Relaxed structures: Co5Ni3Si4

One point defect at a time was put into Co5Ni3Si4: Si vacancy (site 4 of 4); Ni vacancy (site 2 of 3). The perfect cell has 24 atoms. Its lattice was held, and the atoms relaxed.

A neutral Si vacancy (site 4 of 4) in Co5Ni3Si4 (Pm), 24-atom cell, spin-polarized, relaxed in r2SCAN:
23
Lattice="-4.866 -3.6674 -0.0013 4.866 -3.6674 0.0013 0.0019 -3.6674 6.9958" pbc="T T T"
Co -1.66 -3.661 0.413
Co 3.206 -3.674 0.414
Si -3.919 -3.665 0.8
Si 0.947 -3.67 0.801
Co -0.227 -5.501 1.497
Co -0.19 -1.834 1.549
Co 2.238 -5.501 1.949
Co -2.639 -5.501 1.979
Si -1.366 -7.339 2.716
Si -1.366 -3.663 2.716
Co 0.953 -7.175 3.131
Co 0.953 -3.827 3.131
Ni -0.769 -5.501 3.96
Ni 4.038 -5.501 3.96
Si -3.438 -5.501 4.207
Co -2.261 -7.337 4.985
Co 2.606 -7.332 4.987
Ni 0.195 -7.379 5.508
Ni 0.195 -3.623 5.508
Si -1.09 -9.168 6.242
Si -0.964 -5.501 6.247
Ni 1.591 -9.168 6.536
Ni 1.502 -5.501 6.507

A neutral Si vacancy (site 4 of 4) in Co5Ni3Si4 (Pm), 24-atom cell, spin-polarized, relaxed in PBEsol:
23
Lattice="-4.8644 -3.6667 0.0007 4.8644 -3.6667 -0.0007 -0.001 -3.6667 6.9857" pbc="T T T"
Co 3.244 -3.675 0.449
Co -1.621 -3.658 0.45
Si -3.9 -3.674 0.783
Si 0.965 -3.659 0.782
Co -0.214 -5.5 1.508
Co -0.205 -1.833 1.543
Co -2.64 -5.5 1.938
Co 2.225 -5.5 1.981
Si -1.457 -7.312 2.778
Si -1.457 -3.688 2.778
Co 0.883 -7.257 3.067
Co 0.883 -3.743 3.067
Ni -0.643 -5.5 3.987
Ni 4.031 -5.5 3.955
Si -3.38 -5.5 4.168
Co -2.251 -7.325 4.996
Co 2.613 -7.342 4.995
Ni 0.2 -7.391 5.479
Ni 0.2 -3.609 5.479
Si -1.098 -9.167 6.233
Si -0.986 -5.5 6.218
Ni 1.609 -9.167 6.539
Ni 1.501 -5.5 6.453

A neutral Ni vacancy (site 2 of 3) in Co5Ni3Si4 (Pm), 24-atom cell, relaxed in r2SCAN:
23
Lattice="-4.866 -3.6674 -0.0013 4.866 -3.6674 0.0013 0.0019 -3.6674 6.9958" pbc="T T T"
Co 3.302 -3.708 0.459
Co -1.564 -3.627 0.458
Si -3.834 -3.732 0.729
Si 1.032 -3.603 0.73
Co -0.188 -5.501 1.49
Co -0.185 -1.834 1.549
Co -2.643 -5.501 1.869
Co 2.242 -5.501 1.977
Si -1.442 -7.312 2.734
Si -1.442 -3.69 2.734
Co 0.862 -7.325 3.045
Co 0.862 -3.677 3.045
Ni -0.751 -5.501 3.975
Ni 4.016 -5.501 3.972
Si -3.399 -5.501 4.188
Si 1.498 -5.501 4.292
Co -2.25 -7.335 4.996
Co 2.616 -7.335 4.997
Ni 0.178 -7.388 5.539
Ni 0.178 -3.614 5.539
Si -1.314 -9.168 6.294
Si -0.967 -5.501 6.261
Ni 1.631 -9.168 6.539

A neutral Ni vacancy (site 2 of 3) in Co5Ni3Si4 (Pm), 24-atom cell, relaxed in PBEsol:
23
Lattice="-4.8644 -3.6667 0.0007 4.8644 -3.6667 -0.0007 -0.001 -3.6667 6.9857" pbc="T T T"
Co 3.308 -3.708 0.461
Co -1.556 -3.625 0.462
Si -3.827 -3.74 0.716
Si 1.037 -3.593 0.715
Co -0.174 -5.5 1.482
Co -0.177 -1.833 1.55
Co -2.628 -5.5 1.877
Co 2.246 -5.5 1.972
Si -1.442 -7.317 2.737
Si -1.442 -3.683 2.737
Co 0.86 -7.322 3.036
Co 0.86 -3.678 3.036
Ni -0.766 -5.5 3.964
Ni 4.011 -5.5 3.973
Si -3.405 -5.5 4.182
Si 1.484 -5.5 4.293
Co -2.259 -7.332 4.999
Co 2.606 -7.334 4.999
Ni 0.171 -7.38 5.519
Ni 0.171 -3.62 5.519
Si -1.315 -9.167 6.291
Si -0.972 -5.5 6.255
Ni 1.615 -9.167 6.528
